Relaxed structures from a DFT study of P on B's site in BN (F-43m)

They can include metastable forms, forms that only their symmetry keeps from distorting, and reference structures, such as a clean host or a free molecule. Many lattices were held, and may come from another functional.

A supercell with the defect (31 B, 32 N and 1 P atoms, charge +2), relaxed in r2SCAN:
64
Lattice="0 7.2267 0 -7.2267 0 0 0 0 7.2267" pbc="T T T"
B -1.849 1.85 0.024
B -5.376 5.378 0.024
N -6.291 0.936 0.938
N -2.715 0.905 0.907
N -4.514 2.713 0.904
N -0.907 2.713 0.907
N -6.321 4.512 0.907
N -2.715 4.512 0.904
N -4.514 6.319 0.907
N -0.938 6.289 0.938
B -1.849 0.026 1.849
B -3.615 1.815 1.813
B -0.024 1.85 1.849
B -5.412 3.612 1.813
B -1.813 3.616 1.813
B -7.201 5.378 1.849
B -3.61 5.414 1.813
B -5.376 7.203 1.849
N -4.514 0.902 2.715
N -0.907 0.905 2.715
N -6.324 2.713 2.715
N -2.712 2.71 2.712
N -4.516 4.514 2.712
N -0.904 4.512 2.715
N -6.321 6.319 2.715
N -2.715 6.322 2.715
B -7.226 0.001 3.612
B -3.612 0.001 3.612
B -5.412 1.815 3.61
B -1.813 1.815 3.615
B -7.226 3.614 3.612
B -3.612 3.614 3.612
B -5.412 5.414 3.615
B -1.813 5.414 3.61
N -6.321 0.905 4.514
N -2.715 0.902 4.514
N -4.516 2.71 4.516
N -0.904 2.713 4.514
N -6.324 4.512 4.514
N -2.712 4.514 4.516
N -4.514 6.322 4.514
N -0.907 6.319 4.514
B -5.376 0.026 5.376
B -3.61 1.815 5.412
B -7.201 1.85 5.376
B -5.412 3.616 5.412
B -1.813 3.612 5.412
B -3.615 5.414 5.412
B -0.024 5.378 5.376
B -1.849 7.203 5.376
N -4.514 0.905 6.321
N -0.938 0.936 6.291
N -6.321 2.713 6.321
N -2.715 2.713 6.324
N -4.514 4.512 6.324
N -0.907 4.512 6.321
N -6.291 6.289 6.291
N -2.715 6.319 6.321
P -7.226 0.001 7.226
B -3.612 0.001 7.226
B -5.376 1.85 7.201
B -7.226 3.614 7.226
B -3.612 3.614 7.226
B -1.849 5.378 7.201

A supercell with the defect (107 B, 108 N and 1 P atoms, charge +2), relaxed in r2SCAN:
216
Lattice="0 10.84 0 -10.84 0 0 0 0 10.84" pbc="T T T"
B -7.211 0 0
B -3.629 0 0
P 0 0 0
B -5.42 1.811 0
B -1.855 1.855 0.028
B -3.624 3.624 0.004
B 0 3.629 0
B -9.029 5.42 0
B -5.42 5.42 0
B -1.811 5.42 0
B -7.216 7.216 0.004
B 0 7.211 0
B -8.985 8.985 0.028
B -5.42 9.029 0
N -9.904 0.936 0.936
N -6.323 0.903 0.903
N -2.716 0.908 0.908
N -8.125 2.715 0.901
N -4.52 2.712 0.905
N -0.908 2.716 0.908
N -9.937 4.517 0.903
N -6.322 4.518 0.903
N -2.713 4.519 0.905
N -8.128 6.32 0.905
N -4.518 6.322 0.903
N -0.903 6.323 0.903
N -9.932 8.124 0.908
N -6.321 8.127 0.905
N -2.715 8.125 0.901
N -8.124 9.932 0.908
N -4.517 9.937 0.903
N -0.937 9.903 0.937
B -5.42 0 1.811
B -7.217 1.809 1.809
B -3.63 1.819 1.819
B -9.031 3.623 1.809
B -5.422 3.617 1.81
B -1.819 3.63 1.819
B -7.223 5.418 1.81
B -3.617 5.422 1.81
B 0 5.42 1.811
B -9.021 7.21 1.819
B -5.418 7.223 1.81
B -1.809 7.217 1.809
B -7.21 9.021 1.819
B -3.623 9.031 1.809
B -1.855 0.028 1.855
B -0.028 1.855 1.855
B -10.812 8.985 1.855
B -8.985 10.812 1.855
N -8.125 0.901 2.715
N -4.52 0.905 2.713
N -0.908 0.908 2.716
N -9.939 2.715 2.715
N -6.325 2.71 2.71
N -2.714 2.714 2.714
N -8.13 4.515 2.71
N -4.518 4.518 2.711
N -0.905 4.519 2.713
N -9.935 6.32 2.713
N -6.322 6.322 2.711
N -2.71 6.324 2.71
N -8.126 8.126 2.714
N -4.516 8.13 2.71
N -0.901 8.125 2.715
N -9.932 9.932 2.716
N -6.321 9.935 2.713
N -2.715 9.939 2.715
B -3.624 0.004 3.624
B 0 0 3.629
B -9.031 1.809 3.623
B -5.422 1.81 3.617
B -1.819 1.819 3.63
B -7.225 3.615 3.615
B -3.619 3.619 3.619
B -0.004 3.624 3.624
B -9.03 5.418 3.617
B -5.42 5.42 3.615
B -1.81 5.422 3.617
B -10.836 7.216 3.624
B -7.221 7.221 3.619
B -3.615 7.225 3.615
B -9.021 9.021 3.63
B -5.418 9.03 3.617
B -1.809 9.031 3.623
B -7.216 10.836 3.624
N -9.937 0.903 4.517
N -6.322 0.903 4.518
N -2.713 0.905 4.52
N -8.13 2.71 4.515
N -4.518 2.711 4.518
N -0.905 2.712 4.52
N -9.937 4.518 4.518
N -6.324 4.516 4.517
N -2.711 4.518 4.518
N -8.129 6.322 4.518
N -4.517 6.323 4.517
N -0.903 6.322 4.518
N -9.935 8.127 4.52
N -6.322 8.129 4.518
N -2.71 8.13 4.516
N -8.128 9.935 4.52
N -4.518 9.937 4.518
N -0.903 9.937 4.517
B -9.029 0 5.42
B -5.42 0 5.42
B -1.811 0 5.42
B -7.223 1.81 5.418
B -3.617 1.81 5.422
B 0 1.811 5.42
B -9.03 3.617 5.418
B -5.42 3.616 5.42
B -1.81 3.617 5.422
B -7.224 5.42 5.42
B -3.615 5.42 5.42
B 0 5.42 5.42
B -9.03 7.223 5.422
B -5.42 7.225 5.42
B -1.81 7.223 5.418
B -7.223 9.03 5.422
B -3.617 9.03 5.418
B 0 9.029 5.42
N -8.128 0.905 6.32
N -4.518 0.903 6.322
N -0.903 0.903 6.323
N -9.935 2.712 6.32
N -6.322 2.711 6.322
N -2.71 2.71 6.325
N -8.129 4.518 6.322
N -4.517 4.516 6.324
N -0.903 4.518 6.322
N -9.937 6.322 6.322
N -6.324 6.324 6.324
N -2.711 6.322 6.322
N -8.13 8.13 6.325
N -4.518 8.129 6.322
N -0.905 8.127 6.321
N -9.937 9.937 6.323
N -6.322 9.937 6.322
N -2.713 9.935 6.321
B -7.216 0.004 7.216
B 0 0 7.211
B -9.021 1.819 7.21
B -5.418 1.81 7.223
B -1.809 1.809 7.217
B -10.836 3.624 7.216
B -7.221 3.619 7.221
B -3.615 3.615 7.225
B -9.03 5.422 7.223
B -5.42 5.42 7.224
B -1.81 5.418 7.223
B -7.225 7.225 7.225
B -3.619 7.221 7.221
B -0.004 7.216 7.216
B -9.031 9.031 7.217
B -5.422 9.03 7.223
B -1.819 9.021 7.21
B -3.624 10.836 7.216
N -9.932 0.908 8.124
N -6.32 0.905 8.128
N -2.715 0.901 8.125
N -8.126 2.714 8.126
N -4.515 2.71 8.13
N -0.901 2.715 8.125
N -9.935 4.52 8.128
N -6.322 4.518 8.129
N -2.71 4.515 8.13
N -8.13 6.325 8.13
N -4.518 6.322 8.129
N -0.905 6.32 8.128
N -9.939 8.125 8.125
N -6.325 8.13 8.13
N -2.714 8.126 8.126
N -8.125 9.939 8.125
N -4.52 9.935 8.128
N -0.908 9.932 8.124
B -8.984 0.029 8.984
B -5.42 0 9.029
B -7.21 1.819 9.021
B -3.623 1.809 9.031
B -10.811 1.856 8.984
B -9.021 3.63 9.021
B -5.418 3.617 9.03
B -1.809 3.623 9.031
B -7.223 5.422 9.03
B -3.617 5.418 9.03
B 0 5.42 9.029
B -9.031 7.217 9.031
B -5.422 7.223 9.03
B -1.819 7.21 9.021
B -7.217 9.031 9.031
B -3.63 9.021 9.021
B -0.028 8.985 8.985
B -1.855 10.812 8.985
N -8.124 0.908 9.932
N -4.517 0.903 9.937
N -0.936 0.936 9.904
N -9.932 2.716 9.932
N -6.32 2.712 9.935
N -2.715 2.715 9.939
N -8.128 4.52 9.935
N -4.518 4.518 9.937
N -0.903 4.517 9.937
N -9.937 6.323 9.937
N -6.322 6.322 9.937
N -2.713 6.32 9.935
N -8.125 8.125 9.939
N -4.52 8.127 9.935
N -0.908 8.124 9.932
N -9.904 9.904 9.904
N -6.323 9.937 9.937
N -2.716 9.932 9.932
B -8.984 1.856 10.811
B -7.216 3.624 10.836
B -3.624 7.216 10.836
B -1.855 8.985 10.812

A supercell with the defect (31 B, 32 N and 1 P atoms, charge +2), relaxed in HSE06 with r2SCAN's correction to the forces for the k-mesh:
64
Lattice="0 7.1949 0 -7.1949 0 0 0 0 7.1949" pbc="T T T"
B -1.84 1.842 0.023
B -5.353 5.355 0.023
N -6.261 0.934 0.936
N -2.703 0.901 0.903
N -4.494 2.701 0.901
N -0.903 2.701 0.903
N -6.294 4.492 0.903
N -2.703 4.492 0.901
N -4.494 6.292 0.903
N -0.936 6.259 0.936
B -1.84 0.025 1.84
B -3.598 1.807 1.805
B -0.023 1.842 1.84
B -5.388 3.597 1.805
B -1.805 3.6 1.805
B -7.17 5.355 1.84
B -3.595 5.39 1.805
B -5.353 7.172 1.84
N -4.494 0.899 2.703
N -0.903 0.901 2.703
N -6.296 2.701 2.703
N -2.7 2.698 2.7
N -4.497 4.495 2.7
N -0.901 4.492 2.703
N -6.294 6.292 2.703
N -2.703 6.294 2.703
B -7.194 0.001 3.596
B -3.596 0.001 3.596
B -5.388 1.807 3.595
B -1.805 1.807 3.598
B -7.194 3.598 3.596
B -3.596 3.598 3.596
B -5.388 5.39 3.598
B -1.805 5.39 3.595
N -6.294 0.901 4.494
N -2.703 0.899 4.494
N -4.497 2.698 4.497
N -0.901 2.701 4.494
N -6.296 4.492 4.494
N -2.7 4.495 4.497
N -4.494 6.294 4.494
N -0.903 6.292 4.494
B -5.353 0.025 5.353
B -7.17 1.842 5.353
B -3.595 1.807 5.388
B -5.388 3.6 5.388
B -1.805 3.597 5.388
B -3.598 5.39 5.388
B -0.023 5.355 5.353
B -1.84 7.172 5.353
N -4.494 0.901 6.294
N -0.936 0.934 6.261
N -6.294 2.701 6.294
N -2.703 2.701 6.296
N -4.494 4.492 6.296
N -0.903 4.492 6.294
N -6.261 6.259 6.261
N -2.703 6.292 6.294
P -7.194 0.001 7.194
B -3.596 0.001 7.194
B -5.353 1.842 7.17
B -7.194 3.598 7.194
B -3.596 3.598 7.194
B -1.84 5.355 7.17

A supercell with the defect (31 B, 32 N and 1 P atoms, charge +2), relaxed in PBEsol with r2SCAN's correction to the forces for the k-mesh:
64
Lattice="0 7.2134 0 -7.2134 0 0 0 0 7.2134" pbc="T T T"
B -1.845 1.847 0.023
B -5.367 5.369 0.023
N -6.273 0.94 0.942
N -2.71 0.903 0.905
N -4.505 2.709 0.903
N -0.905 2.708 0.905
N -6.31 4.503 0.905
N -2.711 4.503 0.904
N -4.505 6.308 0.905
N -0.943 6.271 0.943
B -1.845 0.025 1.845
B -3.607 1.812 1.809
B -0.023 1.847 1.845
B -5.402 3.606 1.809
B -1.81 3.609 1.81
B -7.189 5.369 1.845
B -3.604 5.404 1.81
B -5.367 7.191 1.845
N -4.505 0.901 2.71
N -0.905 0.903 2.71
N -6.312 2.708 2.71
N -2.707 2.705 2.707
N -4.508 4.506 2.707
N -0.904 4.503 2.711
N -6.31 6.308 2.71
N -2.711 6.31 2.711
B -7.212 0.001 3.606
B -3.606 0.001 3.606
B -5.402 1.812 3.604
B -1.809 1.812 3.607
B -7.212 3.608 3.606
B -3.606 3.608 3.606
B -5.402 5.404 3.607
B -1.81 5.404 3.604
N -6.31 0.903 4.505
N -2.71 0.901 4.505
N -4.508 2.705 4.508
N -0.903 2.709 4.505
N -6.312 4.503 4.505
N -2.707 4.506 4.508
N -4.505 6.31 4.505
N -0.905 6.308 4.505
B -5.367 0.025 5.367
B -7.188 1.847 5.367
B -3.604 1.812 5.402
B -5.402 3.61 5.402
B -1.809 3.606 5.402
B -3.607 5.404 5.402
B -0.023 5.369 5.367
B -1.845 7.191 5.367
N -4.505 0.903 6.31
N -0.942 0.94 6.273
N -6.31 2.708 6.31
N -2.71 2.708 6.312
N -4.505 4.503 6.312
N -0.905 4.503 6.31
N -6.273 6.272 6.273
N -2.71 6.308 6.31
P -7.213 0.001 7.213
B -3.606 0.001 7.212
B -5.367 1.847 7.188
B -7.212 3.608 7.212
B -3.606 3.608 7.212
B -1.845 5.369 7.189
